Tetragonal SrMgO2 from first principles

This crystal was derived from MgSe (Fm-3m) by replacing 50% of the Mg by Sr in an ordered pattern, then replacing Se by O.

Method
We optimised the atoms and lattice with plane-wave r2SCAN in VASP, keeping the symmetry. We then ran the hybrid PBE0@PBE (GPAW) on the result. For comparison we relaxed it with PBEsol (GPAW) and the machine-learned potential MACE-MPA-0.

Computing times, on virtual CPUs of a shared Intel Xeon server
Method | k-points | One run
r2SCAN (VASP) | 8×8×6 | not given
r2SCAN (GPAW) | 8×8×6 | 2.5 min on 2 CPUs
PBEsol (GPAW) | 8×8×6 | 89 s on 2 CPUs
r2SCAN+rVV10 (VASP) | 8×8×6 | not given
PBE0@PBE (GPAW) | 5×5×3 | 78 s on 2 CPUs
MACE-MPA-0 | n/a | under 1 s on 1 CPU
One run is the wall time to compute the 4-atom cell from scratch, at fixed geometry with those k-points, plus any analysis of its bands, orbitals and charges, which differs between methods.

A machine-learned potential finds that this structure, once disturbed, distorts and gains at least 108 meV per atom.

Structure
Tetragonal, P4/mmm (No. 123), with a = 3.415 Å, c = 4.804 Å
Sr 1a (0, 0, 0)
Mg 1d (1/2, 1/2, 1/2)
O 1b (0, 0, 1/2), 1c (1/2, 1/2, 0)

Sr has 6 O at 2.40 to 2.42 Å; Mg has 6 O at 2.40 to 2.42 Å.

Properties
Band gap (eV): r2SCAN gives 2.55, PBE0@PBE gives 4.14, PBEsol gives 1.85
Formation energy (eV/atom): r2SCAN gives −2.612, PBEsol gives −2.431, MACE-MPA-0 gives −2.503
Volume per atom (Å³): r2SCAN gives 14.01, PBEsol gives 13.86, MACE-MPA-0 gives 14.40
Bulk modulus (GPa): PBEsol gives 112, MACE-MPA-0 gives 102
Harmonic-mean electron mass (m_e): r2SCAN gives 0.304, PBEsol gives 0.270
Harmonic-mean hole mass (m_e): r2SCAN gives 1.07, PBEsol gives 1.05
Shear modulus (GPa): PBEsol gives 74, MACE-MPA-0 gives 70
Debye temperature from elasticity (K): PBEsol gives 567, MACE-MPA-0 gives 557

In r2SCAN the gap is indirect; the valence edge is mainly O p; the conduction edge is mainly Mg s and O s.

Stability
At 0 K, PBEsol finds it unstable, with imaginary vibration at the zone centre (down to 228i cm⁻¹).